Relaxed structures: Ga2S3

The amount of Se in Ga2S3 was varied, by putting it in place of one Ga atom (site 2 of 2) in cells of 30 and 10 atoms. In each cell the atoms and the lattice relaxed.

Ga2S3 (Cc), relaxed in SG4 (VASP):
{"group": "Cc", "cell": {"a": 11.099, "b": 6.378, "c": 6.976, "beta": 120.97}, "sites": [["Ga", "4a", 0.0001, 0.0664, 0], ["Ga", "4a", 0.1592, 0.4031, 0.4905], ["S", "4a", 0.025, 0.4165, 0.1055], ["S", "4a", 0.2061, 0.0863, 0.6355], ["S", "4a", 0.3618, 0.4031, 0.1137]]}

Ga2S3 (Cc), relaxed in LDA (Quantum ESPRESSO):
{"group": "Cc", "cell": {"a": 10.914, "b": 6.284, "c": 6.934, "beta": 121.07}, "sites": [["Ga", "4a", 0, 0.0687, 0.9998], ["Ga", "4a", 0.1589, 0.4038, 0.4918], ["S", "4a", 0.0214, 0.4204, 0.1064], ["S", "4a", 0.2099, 0.0825, 0.6344], ["S", "4a", 0.3619, 0.3973, 0.1128]]}

Se substituting for Ga (site 2 of 2) in Ga2S3 (Cc), 8.33% Se, spin-polarized, relaxed in r2SCAN (VASP):
30
Lattice="-3.6634 0.1296 6.0802 7.645 0.0718 6.1491 -5.706 9.8742 0.143" pbc="T T T"
Ga 0.05 2.694 3.117
Ga -1.907 5.999 3.052
S 0.017 7.046 3.673
S -1.903 3.823 3.79
S -3.779 7.137 3.77
S 0.043 0.646 3.908
S 3.473 0.863 3.926
S 1.764 4.059 3.892
Ga -3.571 0.577 6.147
Ga 3.891 0.909 6.106
Ga -1.835 3.988 6.116
Ga -3.669 6.959 6.068
Ga -7.493 7.382 6.113
Ga 1.943 3.864 6.216
S -3.696 9.217 6.649
S -5.678 6.077 6.824
S -1.804 6.082 6.827
S -3.681 2.831 6.871
S 1.913 6.126 6.855
S -0.009 2.871 6.958
S -7.552 9.338 7.136
S -0.034 9.545 7.074
S 3.619 2.799 7.194
Se -3.962 9.144 8.907
Ga 1.924 6.129 9.174
Ga 0.07 3.117 9.298
Ga 0.11 9.712 9.413
S 0.126 7.416 9.952
S 3.944 0.826 10.051
S 1.858 4.133 10.099

Se substituting for Ga (site 2 of 2) in Ga2S3 (Cc), 8.33% Se, spin-polarized, relaxed in PBEsol (GPAW):
30
Lattice="-3.6309 0.1092 6.0569 7.5511 0.0588 6.11 -5.6363 9.8011 0.1224" pbc="T T T"
Ga -1.874 5.93 3.049
Ga 0.036 2.663 3.104
S 0.124 6.894 3.619
S -3.717 7.174 3.73
S -1.969 3.725 3.758
S 1.743 4.079 3.832
S 0.091 0.586 3.893
S 3.376 0.81 3.868
Ga -3.544 0.569 6.111
Ga 3.804 0.856 6.087
Ga -1.83 3.944 6.087
Ga -3.63 6.94 6.052
Ga -7.406 7.306 6.089
Ga 1.925 3.841 6.169
S -3.75 9.209 6.649
S -3.726 2.824 6.827
S -5.616 5.944 6.77
S -1.711 6.069 6.772
S 1.825 6.11 6.795
S -0.007 2.762 6.89
S -0.04 9.377 6.981
S 3.652 2.81 7.141
S -7.413 9.294 7.1
Se -3.947 9.014 8.946
Ga 1.913 6.08 9.125
Ga 0.078 3.067 9.234
Ga 0.095 9.597 9.328
S 0.047 7.299 9.875
S 3.854 0.854 9.952
S 1.903 4.056 10.051

Se substituting for Ga (site 2 of 2) in Ga2S3 (Cc), 25% Se, relaxed in r2SCAN (VASP) (doubtful):
10
Lattice="0.0925 -6.6937 -0.5034 -5.6986 3.4215 0.1091 3.5541 -0.5065 -6.3953" pbc="T T T"
Ga -2.022 -3.5 -6.767
S -2.134 -1.184 -6.169
S -0.38 -4.583 -5.76
S 1.524 -0.919 -5.457
Se -2.073 -0.94 -3.932
Ga 1.645 -0.594 -3.1
S -1.913 -2.88 -3.045
S 0.049 -6.094 -2.696
S -3.925 0.691 -2.282
Ga -3.759 0.774 -0.06

Se substituting for Ga (site 2 of 2) in Ga2S3 (Cc), 25% Se, relaxed in PBEsol (GPAW):
10
Lattice="0.1697 -6.5307 -0.4623 -5.6501 3.4036 0.1134 3.5337 -0.4952 -6.4103" pbc="T T T"
Ga -1.949 -3.366 -6.694
S -2.195 -1.058 -6.185
S -0.297 -4.444 -5.64
S 1.483 -1.007 -5.464
Se -1.917 -0.719 -3.931
S -1.747 -2.692 -3.05
Ga 1.683 -0.57 -3.125
S -3.834 0.665 -2.31
S -0.053 0.585 -2.187
Ga -3.736 0.76 -0.053

Se substituting for Ga (site 2 of 2) in Ga2S3 (Cc), 25% Se, relaxed in SG4 (VASP):
10
Lattice="0.169 -6.5384 -0.4678 -5.6669 3.4082 0.0952 3.5193 -0.505 -6.3541" pbc="T T T"
Ga -1.987 -3.395 -6.661
S -2.179 -1.094 -6.164
S -0.384 -4.493 -5.605
S 1.457 -0.97 -5.418
Se -1.913 -0.733 -3.927
Ga 1.667 -0.562 -3.095
S -1.804 -2.699 -3.035
S -3.806 0.706 -2.304
S -0.061 0.554 -2.161
Ga -3.739 0.777 -0.077

Se substituting for Ga (site 2 of 2) in Ga2S3 (Cc), 25% Se, relaxed in LDA (Quantum ESPRESSO):
10
Lattice="0.1394 -6.3544 -0.4721 -5.4897 3.2869 0.155 3.4804 -0.4794 -6.3631" pbc="T T T"
Ga -1.877 -3.279 -6.619
S 3.327 -4.309 -6.281
S -0.223 -4.318 -5.607
S 1.486 -1.027 -5.406
Se -1.851 -0.686 -3.874
Ga 1.669 -0.558 -3.099
S -1.657 -2.658 -3.005
S 0.104 -5.765 -2.634
S -3.743 0.598 -2.241
Ga -3.65 0.703 -0.022
